Relaxed structures: RuIn3

Films of RuIn3 with (100) faces were cut to different thicknesses. Each has the bulk's composition, and bare surfaces. The in-plane lattice was held at the bulk's, and all atoms relaxed.

The (100) surface of RuIn3 (P42/mnm), 7.0 Å film, relaxed in r2SCAN:
16
Lattice="7.0219 0 0 0 7.298 0 0 0 18.6738" pbc="T T F"
In 4.713 3.666 6.471
In 4.713 7.281 6.471
In 0.067 5.474 7.043
Ru 2.789 5.474 6.967
In 6.808 1.825 7.404
In 2.333 0.167 8.626
In 2.333 3.482 8.626
Ru 4.332 5.474 8.741
Ru 0.821 1.825 9.933
In 5.844 3.816 10.047
In 5.844 7.131 10.047
In 3.297 5.474 11.27
In 3.578 1.825 11.631
Ru 6.3 1.825 11.707
In 1.202 0.017 12.203
In 1.202 3.632 12.203

The (100) surface of RuIn3 (P42/mnm), 7.0 Å film, relaxed in PBEsol:
16
Lattice="6.9827 0 0 0 7.2354 0 0 0 18.6738" pbc="T T F"
In 4.458 0.241 6.57
In 4.458 3.376 6.57
Ru 2.655 5.427 6.925
In 6.97 5.427 7.235
In 0.196 1.809 7.356
Ru 4.513 5.427 8.542
In 2.341 3.665 8.868
In 2.341 7.188 8.868
In 5.833 0.047 9.805
In 5.833 3.57 9.805
Ru 1.021 1.809 10.131
In 3.687 5.427 11.318
In 3.479 1.809 11.439
Ru 6.146 1.809 11.749
In 0.966 3.859 12.103
In 0.966 6.994 12.103

The (100) surface of RuIn3 (P42/mnm), 10.5 Å film, relaxed in r2SCAN:
24
Lattice="7.0219 0 0 0 7.298 0 0 0 22.1652" pbc="T T F"
In 4.564 0.213 6.624
In 4.564 3.436 6.624
Ru 2.72 5.474 6.867
In 0.001 5.474 7.237
In 0.052 1.825 7.396
Ru 4.553 5.474 8.642
In 2.288 3.673 8.705
In 2.288 7.274 8.705
In 5.976 0.06 9.929
In 5.976 3.589 9.929
Ru 1.073 1.825 10.065
In 3.511 1.825 11.083
In 3.511 5.474 11.083
Ru 5.949 1.825 12.1
In 1.046 0.06 12.236
In 1.046 3.589 12.236
In 4.734 3.673 13.46
Ru 2.469 5.474 13.523
In 4.734 7.274 13.46
In 6.969 1.825 14.769
In 7.021 5.474 14.928
Ru 4.302 5.474 15.298
In 2.458 0.213 15.542
In 2.458 3.436 15.542

The (100) surface of RuIn3 (P42/mnm), 10.5 Å film, relaxed in PBEsol:
24
Lattice="6.9827 0 0 0 7.2354 0 0 0 22.1652" pbc="T T F"
In 4.523 0.225 6.663
In 4.523 3.393 6.663
Ru 2.687 5.427 6.876
In 6.979 5.427 7.273
In 0.068 1.809 7.415
Ru 4.521 5.427 8.639
In 2.275 3.649 8.736
In 2.275 7.204 8.736
In 5.933 0.058 9.925
In 5.933 3.56 9.925
Ru 1.051 1.809 10.085
In 3.491 1.809 11.083
In 3.491 5.427 11.083
Ru 5.932 1.809 12.08
In 1.05 0.058 12.24
In 1.05 3.56 12.24
In 4.708 3.649 13.429
In 4.708 7.204 13.429
Ru 2.462 5.427 13.526
In 6.914 1.809 14.75
In 0.004 5.427 14.892
Ru 4.296 5.427 15.289
In 2.46 0.225 15.502
In 2.46 3.393 15.502

The (100) surface of RuIn3 (P42/mnm), 14.0 Å film, relaxed in r2SCAN:
32
Lattice="7.0219 0 0 0 7.298 0 0 0 25.6565" pbc="T T F"
In 4.547 0.234 6.632
In 4.547 3.415 6.632
Ru 2.714 5.474 6.87
In 0.001 5.474 7.251
In 0.058 1.825 7.387
Ru 4.562 5.474 8.621
In 2.289 3.685 8.717
In 2.289 7.262 8.717
In 5.953 0.087 9.934
In 5.953 3.562 9.934
Ru 1.063 1.825 10.052
In 3.516 1.825 11.082
In 3.609 5.474 11.094
In 1.069 0.069 12.163
Ru 5.915 1.825 12.179
In 1.069 3.58 12.163
In 4.58 3.718 13.494
Ru 2.404 5.474 13.477
In 4.58 7.229 13.494
In 0.098 1.825 14.563
In 0.005 5.474 14.575
Ru 4.574 5.474 15.604
In 2.442 3.736 15.723
In 2.442 7.211 15.723
In 5.8 0.036 16.94
In 5.8 3.613 16.94
Ru 1.051 1.825 17.036
In 3.569 5.474 18.269
In 3.512 1.825 18.406
Ru 6.225 1.825 18.787
In 1.036 3.883 19.025
In 1.036 7.064 19.025

The (100) surface of RuIn3 (P42/mnm), 14.0 Å film, relaxed in PBEsol:
32
Lattice="6.9827 0 0 0 7.2354 0 0 0 25.6565" pbc="T T F"
In 4.508 0.246 6.68
In 4.508 3.371 6.68
Ru 2.685 5.427 6.89
In 0 5.427 7.293
In 0.077 1.809 7.415
Ru 4.532 5.427 8.627
In 2.278 3.663 8.761
In 2.278 7.19 8.761
In 5.914 0.083 9.94
In 5.914 3.534 9.94
Ru 1.045 1.809 10.08
In 3.5 1.809 11.086
In 3.598 5.427 11.106
In 1.072 0.059 12.171
Ru 5.901 1.809 12.167
In 1.072 3.559 12.171
In 4.563 3.677 13.486
Ru 2.409 5.427 13.49
In 4.563 7.176 13.486
In 0.107 1.809 14.55
In 0.008 5.427 14.57
Ru 4.536 5.427 15.577
In 2.423 3.701 15.717
In 2.423 7.152 15.717
In 5.769 0.045 16.895
In 5.769 3.572 16.895
Ru 1.04 1.809 17.03
In 3.568 5.427 18.241
In 3.491 1.809 18.364
Ru 6.176 1.809 18.766
In 1.016 3.864 18.976
In 1.016 6.989 18.976

The (100) surface of RuIn3 (P42/mnm), 17.5 Å film, relaxed in r2SCAN:
40
Lattice="7.0219 0 0 0 7.298 0 0 0 29.1479" pbc="T T F"
In 4.534 0.239 6.631
In 4.534 3.41 6.631
Ru 2.705 5.474 6.866
In 7.015 5.474 7.238
In 0.06 1.825 7.373
Ru 4.558 5.474 8.608
In 2.276 3.688 8.715
In 2.276 7.259 8.715
In 5.95 0.086 9.924
In 5.95 3.563 9.924
Ru 1.056 1.825 10.049
In 3.508 1.825 11.078
In 3.616 5.474 11.082
In 1.065 0.08 12.169
Ru 5.904 1.825 12.164
In 1.065 3.569 12.169
In 4.602 3.738 13.504
Ru 2.422 5.474 13.465
In 4.602 7.209 13.504
In 0 1.825 14.574
In 0 5.474 14.574
In 2.42 3.738 15.644
In 2.42 7.209 15.644
Ru 4.6 5.474 15.683
In 5.957 0.08 16.979
Ru 1.118 1.825 16.984
In 5.957 3.569 16.979
In 3.514 1.825 18.07
In 3.406 5.474 18.066
Ru 5.966 1.825 19.099
In 1.072 0.086 19.224
In 1.072 3.563 19.224
In 4.745 3.688 20.433
In 4.745 7.259 20.433
Ru 2.464 5.474 20.539
In 6.961 1.825 21.775
In 0.007 5.474 21.91
Ru 4.317 5.474 22.282
In 2.488 0.239 22.517
In 2.488 3.41 22.517

The (100) surface of RuIn3 (P42/mnm), 17.5 Å film, relaxed in PBEsol:
40
Lattice="6.9827 0 0 0 7.2354 0 0 0 29.1479" pbc="T T F"
In 4.493 0.25 6.685
In 4.493 3.368 6.685
Ru 2.674 5.427 6.896
In 6.972 5.427 7.289
In 0.072 1.809 7.415
Ru 4.525 5.427 8.624
In 2.264 3.665 8.767
In 2.264 7.188 8.767
In 5.908 0.082 9.941
In 5.908 3.536 9.941
Ru 1.035 1.809 10.086
In 3.489 1.809 11.094
In 3.6 5.427 11.103
In 1.065 0.071 12.189
Ru 5.886 1.809 12.161
In 1.065 3.546 12.189
In 4.583 3.698 13.504
Ru 2.424 5.427 13.485
In 4.583 7.155 13.504
In 0 1.809 14.574
In 0 5.427 14.574
In 2.4 3.698 15.644
In 2.4 7.155 15.644
Ru 4.559 5.427 15.663
In 5.918 0.071 16.959
Ru 1.097 1.809 16.987
In 5.918 3.546 16.959
In 3.382 5.427 18.045
In 3.494 1.809 18.054
Ru 5.948 1.809 19.062
In 1.075 0.082 19.207
In 1.075 3.536 19.207
In 4.719 3.665 20.381
In 4.719 7.188 20.381
Ru 2.458 5.427 20.524
In 6.91 1.809 21.733
In 0.01 5.427 21.859
Ru 4.309 5.427 22.252
In 2.489 0.25 22.463
In 2.489 3.368 22.463
